Relaxed structures from a DFT study of Na on Zn's site in ZnInGaO4 (R3m)

They can include metastable forms and reference structures, such as a clean host or a free molecule. Learned potentials proposed many of the starting structures, and made any amorphous part.

A periodic cell (Ga9In9NaO36Zn8, net moment 1 μB), relaxed in DD-RSH-CAM:
63
Lattice="-4.966 -8.6013 0 4.966 -8.6013 0 -1.6553 -4.7785 8.5883" pbc="T T T"
Zn -0.002 -11.467 0.013
Na 4.886 -8.555 0.007
Zn 0 -5.734 0.025
O -0.006 -15.102 0.646
O -1.665 -12.424 0.583
O 1.65 -12.421 0.584
O -3.096 -9.68 0.553
O 3.143 -9.647 0.646
O -0.005 -9.549 0.582
O -1.665 -6.681 0.578
O 1.658 -6.692 0.574
O -0.013 -3.819 0.578
O 0.031 -17.22 2.437
Ga 0 -15.265 2.521
Ga -1.661 -12.415 2.545
Ga 1.652 -12.422 2.533
O -0.012 -11.461 2.495
O -3.307 -11.422 2.49
Ga -0.01 -9.555 2.545
Ga 3.288 -9.57 2.521
O -1.693 -8.626 2.49
Ga -1.66 -6.695 2.541
Ga 1.646 -6.684 2.542
O -0.004 -5.731 2.505
Ga 0.002 -3.815 2.542
O -1.69 -14.318 2.58
O 1.684 -14.327 2.575
O 3.318 -11.497 2.576
O 1.623 -8.579 2.58
Ga -3.331 -9.545 2.678
O -1.636 -18.143 4.467
O -3.324 -15.283 4.499
O -0.003 -15.315 4.467
O -4.909 -12.405 4.464
O -1.668 -12.394 4.489
O 1.609 -12.397 4.469
O -0.033 -9.56 4.489
O -1.643 -6.748 4.464
O -3.325 -9.548 4.552
In -1.656 -14.332 5.511
In 1.66 -14.33 5.499
In 3.309 -11.474 5.499
In 1.652 -8.601 5.511
In -0.009 -5.728 5.508
In -0.02 -17.191 5.597
In -3.315 -11.465 5.58
In -0.009 -11.463 5.556
In -1.659 -8.598 5.58
O -1.649 -4.781 6.443
O -1.676 -16.233 6.6
O -3.307 -13.375 6.587
O -0.015 -13.384 6.578
O -4.982 -10.513 6.597
O -1.661 -10.508 6.624
O 1.653 -10.496 6.578
O -3.317 -7.63 6.597
O -0.001 -7.649 6.587
Zn -3.175 -13.297 8.525
Zn -0.004 -7.804 8.526
Zn -0.019 -19.092 8.583
Zn 1.626 -16.242 8.583
Zn 0 -13.387 8.571
Zn 1.661 -10.509 8.571

A periodic cell (Ga9In9NaO36Zn8, charge -1), relaxed in DD-RSH-CAM:
63
Lattice="-4.966 -8.6013 0 4.966 -8.6013 0 -1.6553 -4.7785 8.5883" pbc="T T T"
Na -0.012 -17.196 0.036
Zn -0.006 -11.465 0.015
Zn -0.006 -5.73 0.01
O -0.002 -15.095 0.638
O -1.664 -12.43 0.582
O 1.66 -12.427 0.577
O 3.138 -9.654 0.64
O -3.157 -9.646 0.624
O 0 -9.547 0.583
O -1.665 -6.687 0.575
O 1.658 -6.691 0.575
O -0.007 -3.815 0.575
O -0.002 -17.201 2.479
Ga -0.003 -15.273 2.516
Ga -1.663 -12.425 2.533
Ga 1.653 -12.423 2.525
O -0.009 -11.463 2.49
Ga -3.301 -9.563 2.508
Ga 3.294 -9.564 2.517
Ga -0.003 -9.55 2.534
Ga -1.653 -6.69 2.539
Ga 1.646 -6.684 2.548
O -0.001 -5.734 2.498
Ga 0.001 -3.825 2.539
O -1.688 -14.329 2.585
O 1.682 -14.329 2.58
O -3.316 -11.49 2.56
O 3.318 -11.495 2.58
O -1.639 -8.586 2.56
O 1.633 -8.576 2.587
O -1.653 -18.151 4.477
O -3.326 -15.281 4.51
O -0.006 -15.296 4.475
O -4.938 -12.427 4.478
O -1.646 -12.41 4.488
O 1.608 -12.397 4.464
O -3.314 -9.555 4.469
O -0.007 -9.573 4.49
O -1.639 -6.71 4.479
In -0.001 -17.198 5.535
In -1.658 -14.328 5.531
In 1.657 -14.323 5.505
In -3.31 -11.464 5.525
In 3.302 -11.477 5.505
In -1.659 -8.601 5.525
In 1.648 -8.599 5.531
In -0.006 -11.467 5.557
In -0.013 -5.726 5.565
O -1.674 -4.767 6.454
O -1.66 -16.243 6.596
O -3.304 -13.366 6.593
O -0.01 -13.379 6.587
O -4.969 -10.505 6.574
O -1.667 -10.503 6.602
O 1.65 -10.502 6.585
O -0.008 -7.656 6.593
O -3.316 -7.644 6.576
Zn -0.008 -19.105 8.566
Zn 1.644 -16.244 8.567
Zn -3.306 -13.383 8.581
Zn -0.008 -13.387 8.575
Zn 1.657 -10.502 8.573
Zn 0.005 -7.648 8.581

A periodic cell (Ga9In9NaO36Zn8, net moment 1 μB), relaxed in DD-RSH-CAM:
63
Lattice="-4.966 -8.6013 0 4.966 -8.6013 0 -1.6553 -4.7785 8.5883" pbc="T T T"
Zn 1.649 -14.336 0
Zn -0.014 -11.461 0.019
Na -4.911 -8.559 0.03
O 3.069 -9.682 0.543
O -0.007 -15.096 0.641
O -1.663 -12.423 0.576
O 1.661 -12.417 0.575
O -3.159 -9.647 0.631
O 0.007 -9.542 0.571
O -1.656 -6.688 0.573
O 1.648 -6.684 0.57
O -0.001 -3.825 0.576
O -0.039 -17.221 2.435
Ga -0.007 -15.264 2.514
Ga -1.665 -12.423 2.528
Ga 1.657 -12.408 2.529
O -0.006 -11.459 2.484
O 3.317 -11.42 2.501
Ga -3.293 -9.572 2.51
Ga 0.01 -9.551 2.532
O -1.626 -8.592 2.549
O 1.697 -8.617 2.509
Ga -1.643 -6.691 2.534
Ga 1.653 -6.691 2.544
O 0.009 -5.729 2.506
Ga 0.002 -3.816 2.544
O -1.691 -14.327 2.573
O 1.687 -14.317 2.572
O -3.317 -11.494 2.557
Ga 3.326 -9.546 2.686
O -3.33 -15.314 4.49
O -0.005 -15.312 4.46
O -4.974 -12.41 4.474
O -1.647 -12.408 4.477
O 1.637 -12.375 4.454
O 0.026 -9.556 4.475
O -3.331 -9.545 4.459
O -1.64 -6.713 4.467
O -1.652 -18.151 4.557
In -1.67 -14.33 5.503
In 1.66 -14.324 5.464
In -3.314 -11.466 5.516
In -0.006 -11.454 5.525
In -1.65 -8.605 5.498
In -0.016 -5.729 5.544
In 0.009 -17.194 5.578
In 3.304 -11.488 5.579
In 1.638 -8.589 5.597
O -0.011 -13.374 6.547
O -1.688 -4.795 6.477
O -1.654 -16.223 6.606
O -3.311 -13.372 6.578
O -4.953 -10.509 6.6
O -1.667 -10.499 6.583
O 1.638 -10.511 6.602
O -3.302 -7.644 6.567
O -0.022 -7.649 6.597
Zn -0.145 -13.288 8.487
Zn -3.305 -7.802 8.509
Zn -3.314 -19.092 8.586
Zn -4.957 -16.247 8.582
Zn -3.32 -13.384 8.574
Zn -1.663 -10.508 8.581
